CoAg2Cu (P4mm)

The starting structure is that of Ag (Fm-3m), with 1/4 of the Ag replaced by Co and 1/4 of the Ag replaced by Cu in one ordered arrangement.

How was it computed?
The geometry is from PBEsol (Quantum ESPRESSO, 50 Ry cutoff) under symmetry constraints. Single-point runs followed with LDA (VASP). Values from the machine-learned potential MACE-MPA-0 follow a separate relaxation.

Computing times, on virtual CPUs of a shared server
Method | k-points | One run
PBEsol (Quantum ESPRESSO) | 13×13×5 | 2 min on 8 CPUs
LDA (VASP) | 13×13×5 | not given
MACE-MPA-0 | n/a | under 1 s on 1 CPU
One run is the wall time to compute the 4-atom cell from scratch, at fixed geometry with those k-points, plus any analysis of its bands, orbitals and charges, which differs between methods.

The density of states is a broadened average over interpolated bands, and can be 20% or more from the value at the Fermi level itself. The Fermi velocity is from interpolated bands, which at times puts it 10 to 20% too low. Bulk CoAg2Cu was computed with parallel spins. At its relaxed geometry under PBEsol, the lower of two antiparallel starts ends within 15 meV per magnetic atom, so the true order is left open.

Where are the atoms?
The crystal is tetragonal (P4mm). Its primitive cell in JSON:
{"lattice_angstrom": [[2.7107, 0.0, 0.0], [0.0, 2.7107, 0.0], [0.0, 0.0, 7.5274]], "species": ["Co", "Cu", "Ag", "Ag"], "fractional": [[0.5, 0.5, 0.773], [0.0, 0.0, 0.9774], [0.0, 0.0, 0.52], [0.5, 0.5, 0.2296]]}

What does the calculation predict?
Formation energy (eV/atom): PBEsol gives 0.241, MACE-MPA-0 gives 0.231
Spin moment per atom (μB): PBEsol gives 0.43, LDA gives 0.38
Volume per atom (Å³): PBEsol gives 13.83, MACE-MPA-0 gives 14.80
Bulk modulus (GPa): MACE-MPA-0 gives 109
Density of states at E_F (states/eV per atom): PBEsol gives 0.85, LDA gives 0.95
Mean Fermi velocity (10⁵ m/s): PBEsol gives 2.9, LDA gives 2.8

It has no band gap in PBEsol, and the states at the Fermi level are mainly Co d.

What is known of its stability?
At 0 K, MACE-MPA-0 finds it unstable, with imaginary vibration in a supercell of 64 atoms (down to 76i cm⁻¹). In PBEsol it is unstable against its elements.